NaLaZr2O6 (C2/c)

This crystal was built from NaLaTi2O6 (R3; itself a constructed crystal) by replacing Ti by Zr, then relaxing it anew from a structure of space group C2/c.

VASP relaxed the cell in HSE06, with PBE PAW potentials (O, Na_pv, Zr_sv, La), a 520 eV cutoff, Gaussian smearing of 0.02 eV, 25% exact exchange screened at 0.2 1/Å, and energies, forces and stresses corrected to twice the k-points along each axis by r2SCAN's change. A copy was also relaxed with r2SCAN (VASP) and the machine-learned potential MACE-MPA-0.

Computing times, on virtual CPUs of a shared Intel Xeon server
Method | k-points | One run
HSE06 (VASP) | 2×2×3 | 14 min on 16 CPUs
r2SCAN (VASP) | 3×3×4 | 8.4 min on 4 CPUs
HSE06+BSE (VASP) | 3×3×3 | 19 min on 16 CPUs
MACE-MPA-0 | n/a | under 1 s on 1 CPU
One run is the wall time to compute the 20-atom cell from scratch, at fixed geometry with those k-points, plus any analysis of its bands, orbitals and charges, which differs between methods. Semilocal runs correct the energies, forces and stresses of HSE06 (VASP) for a coarse k-mesh, and a single run's time leaves them out. The time of a method with +BSE in its name includes its semilocal bands and screening, but not the run whose gap it borrows.

The HSE06 k-mesh is coarse, which can put its gap about 0.05 eV off.

Property | HSE06 | r2SCAN | MACE-MPA-0
Band gap (eV) | 5.35 | 4.32 | n/a
Formation energy (eV/atom) | −3.254 | −3.379 | −3.211
Volume per atom (Å³) | 17.02 | 16.98 | 17.52
Bulk modulus (GPa) | n/a | n/a | 61

In HSE06 the gap is direct; the valence edge is mainly O p. Excitons were added by the Bethe-Salpeter equation (HSE06+BSE, in VASP), on PBEsol bands moved rigidly to the gap of HSE06. The equation's k-mesh and limited bands can put its refractive index 5% off, or 10% near the absorption edge. HSE06's gap is often 1 to 3 eV too narrow in a wide-gap crystal, and about 1 eV in a thin film, which puts the excitons too low by as much, and an index up to 15% too high. In HSE06+BSE, the mean refractive index at 589 nm is 1.95.

At 0 K, MACE-MPA-0 finds no imaginary vibration in a supercell of 40 atoms. In HSE06 another structure, of space group Pmn21, lies 122 meV/atom lower.

data_NaLaZr2O6
_symmetry_space_group_name_H-M 'C2/c'
_symmetry_Int_Tables_number 15
_cell_length_a 9.98
_cell_length_b 11.148
_cell_length_c 6.788
_cell_angle_alpha 90
_cell_angle_beta 115.64
_cell_angle_gamma 90
loop_
_atom_site_label
_atom_site_fract_x
_atom_site_fract_y
_atom_site_fract_z
O1 0.1102 0.252 0.123
O2 0.3925 0.0413 0.5463
O3 0.1335 0.0634 0.6536
Na1 0 0.2098 0.75
Zr1 0.1479 0.4186 0.195
La1 0 0.0975 0.25